Relaxed structures: ZnS

Biaxial strain was applied to ZnS in the (11-20) plane. Positive strain is tensile. The atoms and the rest of the lattice relaxed, so that the only stress is the imposed one.

ZnS (R3m), -1.5% biaxial strain in the (11-20) plane, relaxed in PBE (VASP):
{"group": "Cm", "cell": {"a": 6.567, "b": 3.897, "c": 24.892, "beta": 95.05}, "sites": [["S", "2a", 0.0819, 0, 0.2808], ["S", "2a", 0.1009, 0.5, 0.7809], ["S", "2a", 0.1792, 0.5, 0.0311], ["S", "2a", 0.2223, 0, 0.6559], ["S", "2a", 0.3435, 0.5, 0.531], ["S", "2a", 0.3806, 0, 0.156], ["S", "2a", 0.4645, 0, 0.4061], ["S", "2a", 0.4798, 0.5, 0.9058], ["Zn", "2a", 0.006, 0, 0.0003], ["Zn", "2a", 0.1174, 0, 0.3753], ["Zn", "2a", 0.1325, 0.5, 0.8752], ["Zn", "2a", 0.2074, 0.5, 0.1254], ["Zn", "2a", 0.2538, 0, 0.7503], ["Zn", "2a", 0.3752, 0.5, 0.6253], ["Zn", "2a", 0.4087, 0, 0.2502], ["Zn", "2a", 0.4964, 0, 0.5004]]}

ZnS (R3m), +1.5% biaxial strain in the (11-20) plane, relaxed in PBE (VASP):
{"group": "Cm", "cell": {"a": 6.767, "b": 3.808, "c": 25.65, "beta": 95.05}, "sites": [["S", "2a", 0.0288, 0.5, 0.5933], ["S", "2a", 0.0388, 0, 0.0936], ["S", "2a", 0.1113, 0.5, 0.8435], ["S", "2a", 0.1566, 0, 0.4684], ["S", "2a", 0.2837, 0.5, 0.3435], ["S", "2a", 0.3238, 0, 0.9684], ["S", "2a", 0.3982, 0.5, 0.7186], ["S", "2a", 0.4108, 0, 0.2186], ["Zn", "2a", 0.0041, 0, 0.0003], ["Zn", "2a", 0.0785, 0.5, 0.7503], ["Zn", "2a", 0.1247, 0, 0.3752], ["Zn", "2a", 0.2517, 0.5, 0.2503], ["Zn", "2a", 0.2918, 0, 0.8752], ["Zn", "2a", 0.3699, 0.5, 0.6252], ["Zn", "2a", 0.3796, 0, 0.1254], ["Zn", "2a", 0.4976, 0, 0.5002]]}

ZnS (R3m), +3% biaxial strain in the (11-20) plane, relaxed in PBE (VASP):
{"group": "Cm", "cell": {"a": 6.868, "b": 3.771, "c": 26.029, "beta": 95.05}, "sites": [["S", "2a", 0.0235, 0.5, 0.5932], ["S", "2a", 0.0481, 0, 0.0934], ["S", "2a", 0.1081, 0.5, 0.8433], ["S", "2a", 0.1545, 0, 0.4683], ["S", "2a", 0.2863, 0.5, 0.3433], ["S", "2a", 0.3265, 0, 0.9682], ["S", "2a", 0.3896, 0.5, 0.7184], ["S", "2a", 0.4171, 0, 0.2183], ["Zn", "2a", 0.0098, 0, 0.0004], ["Zn", "2a", 0.0729, 0.5, 0.7505], ["Zn", "2a", 0.1249, 0, 0.3754], ["Zn", "2a", 0.2556, 0.5, 0.2505], ["Zn", "2a", 0.2914, 0, 0.8754], ["Zn", "2a", 0.3621, 0.5, 0.6255], ["Zn", "2a", 0.3866, 0, 0.1255], ["Zn", "2a", 0.493, 0, 0.5004]]}

ZnS (R3m), +3% biaxial strain in the (11-20) plane, other dimensions held, relaxed in PBE (VASP):
{"group": "Cm", "cell": {"a": 6.868, "b": 3.849, "c": 26.029, "beta": 95.05}, "sites": [["S", "2a", 0.0283, 0.5, 0.5934], ["S", "2a", 0.0396, 0, 0.0937], ["S", "2a", 0.1113, 0.5, 0.8435], ["S", "2a", 0.1563, 0, 0.4684], ["S", "2a", 0.2837, 0.5, 0.3435], ["S", "2a", 0.3241, 0, 0.9684], ["S", "2a", 0.3974, 0.5, 0.7186], ["S", "2a", 0.4112, 0, 0.2186], ["Zn", "2a", 0.0044, 0, 0.0003], ["Zn", "2a", 0.0778, 0.5, 0.7503], ["Zn", "2a", 0.1247, 0, 0.3752], ["Zn", "2a", 0.2521, 0.5, 0.2503], ["Zn", "2a", 0.2918, 0, 0.8752], ["Zn", "2a", 0.3694, 0.5, 0.6252], ["Zn", "2a", 0.3804, 0, 0.1254], ["Zn", "2a", 0.4974, 0, 0.5001]]}
